Crystal record: Fe4Si7Ge (Imm2)

This crystal was modelled from FeGe2 (I4/mcm) by relaxing it anew from a structure of space group P42/mnm, then replacing 87.5% of the Ge by Si in an ordered pattern.

Structure relaxed by r2SCAN in our DFT code. Relaxed separately: the hybrid HSE06 (our DFT code) and PBEsol (our DFT code).

Computing times, on virtual CPUs of a shared AMD EPYC server
Method | k-points | One run
r2SCAN (our DFT code) | 5×5×5 | 58 s on 1 CPU
PBEsol (our DFT code) | 5×5×5 | 40 s on 1 CPU
HSE06 (our DFT code) | 3×3×3 | 90 s on 1 CPU
RPA@r2SCAN (VASP) | n/a | not given
One run is the wall time to compute the 12-atom cell from scratch, at fixed geometry with those k-points, plus any analysis of its bands, orbitals and charges, which differs between methods. Semilocal runs correct the energies, forces and stresses of HSE06 (our DFT code) for a coarse k-mesh, and a single run's time leaves them out. The RPA's time for a cell covers about twenty starts of its program, on the primitive cell and several k-meshes, which count as one run.

The properties listed below are for a state with no moment on Fe. The HSE06 k-mesh is coarse, which can put its gap about 0.05 eV off.

The crystal is orthorhombic, Imm2 (No. 44), with a = 5.614 Å, b = 7.910 Å, c = 7.972 Å. Its sites are Fe 4c (0.253, 0, 0.253), 2b (0, 1/2, 0.251), 2a (0, 0, 0.745); Si 8e (0.250, 0.280, 0.250), 2b (1/2, 0, 0.471), 2a (0, 0, 0.469), 2b (1/2, 0, 0.032); Ge 2a (0, 0, 0.028).

Band gap (eV): r2SCAN gives 0.52, HSE06 gives 0.97, PBEsol gives 0.20
Formation energy (eV/atom): r2SCAN gives 0.061, HSE06 gives 0.205, PBEsol gives −0.227
Volume per atom (Å³): r2SCAN gives 14.75, HSE06 gives 14.43, PBEsol gives 14.61
Bulk modulus (GPa): r2SCAN gives 145, PBEsol gives 148
Harmonic-mean hole mass (m_e): r2SCAN gives 0.28, HSE06 gives 0.26
Shear modulus (GPa): r2SCAN gives 78, PBEsol gives 68

In r2SCAN the gap is indirect; the valence edge is mainly Si p; the conduction edge is mainly Fe d.

At 0 K, PBEsol finds no imaginary vibration at the zone centre. In r2SCAN it is unstable against its elements. The RPA's numerical error is about 5 meV per atom in a crystal with a clear gap and 15 in one without, or at times three times that, so it doesn't resolve smaller differences. Its formation energies count from magnetic elements whose own energies can be 0.1 to 0.2 eV per atom off. In RPA@r2SCAN (VASP), at the r2SCAN geometry, this crystal's formation energy from the elements is −0.002 eV/atom, and its energy of mixing from FeGe2 and FeSi2 in the P42/mnm structure is 11.7 meV/atom.